Crystal record: MoRh2Co (Cmcm)

The starting structure is a calculated one from the Open Quantum Materials Database.

How was it computed?
PBEsol: plane-wave DFT (VASP), gave the structure
MACE-MPA-0: machine-learned potential, relaxed for itself
r2SCAN: meta-GGA DFT (VASP), at the PBEsol geometry

Computing times, on virtual CPUs of a shared Intel Xeon server
Method | k-points | One run
PBEsol (VASP) | 8×8×9 | not given
r2SCAN (VASP) | 8×8×9 | not given
MN15-L (VASP) | 8×8×9 | not given
MACE-MPA-0 | n/a | under 1 s on 1 CPU
PBEsol+DMFT (w2dynamics) | 8×8×8 | 14 min on 16 CPUs
One run is the wall time to compute the 8-atom cell from scratch, at fixed geometry with those k-points, plus any analysis of its bands, orbitals and charges, which differs between methods. DMFT's k-points and times are for primitive cells, which can have fewer atoms, and one run covers its bands and all the iterations of its loop.

Optical values are for the mean permittivity over polarisations, from direct transitions, broadened by 0.1 eV or more, and lack excitons, local fields and phonons. They have a k-mesh of their own (12×12×14), which can leave them a few per cent off. Free electrons have Gaussian fillings of 0.2 eV here, and an assumed damping of 0.1 eV. In tests on known metals, the reflectance of orange or red light was typically 5 points off, but up to 30 in coloured ones such as copper and gold. The spins were started parallel, and another order may lie lower.

What does the calculation predict?
Formation energy (eV/atom): PBEsol gives −0.197, MACE-MPA-0 gives −0.152
Spin moment per atom (μB): PBEsol gives 0.07, r2SCAN gives 0.35
Volume per atom (Å³): PBEsol gives 12.96, MACE-MPA-0 gives 13.54
Reflectance at 589 nm (%): PBEsol gives 68.1
Refractive index at 589 nm: PBEsol gives 5.19

It has no band gap in PBEsol, and the states at the Fermi level are mainly Rh d and Co d. With 11×11×12 k-points in place of 8×8×9, PBEsol gives a spin moment per atom of 0.10 μB. Dynamical mean-field theory (PBEsol+DMFT in w2dynamics; U = 7.3 eV and J = 0.88 eV on Co d; U = 3.2 eV and J = 0.53 eV on Mo d; U = 4.5 eV and J = 0.67 eV on Rh d) describes the paramagnet at 600 K. Such results depend on U and J. The paramagnet is a Fermi liquid. It has a mass enhancement of 1.4 and no large unscreened d moment.

What is known of its stability?
At 0 K, MACE-MPA-0 finds no imaginary vibration in a supercell of 64 atoms.

Where are the atoms?
The crystal is orthorhombic (Cmcm). Its primitive cell in JSON:
{"lattice_angstrom": [[2.6619, -4.6133, 0.0], [2.6619, 4.6133, 0.0], [0.0, 0.0, 4.2212]], "species": ["Co", "Co", "Mo", "Mo", "Rh", "Rh", "Rh", "Rh"], "fractional": [[0.3336, 0.6664, 0.25], [0.6664, 0.3336, 0.75], [0.8289, 0.1711, 0.25], [0.1711, 0.8289, 0.75], [0.8314, 0.6593, 0.25], [0.1686, 0.3407, 0.75], [0.6593, 0.8314, 0.75], [0.3407, 0.1686, 0.25]]}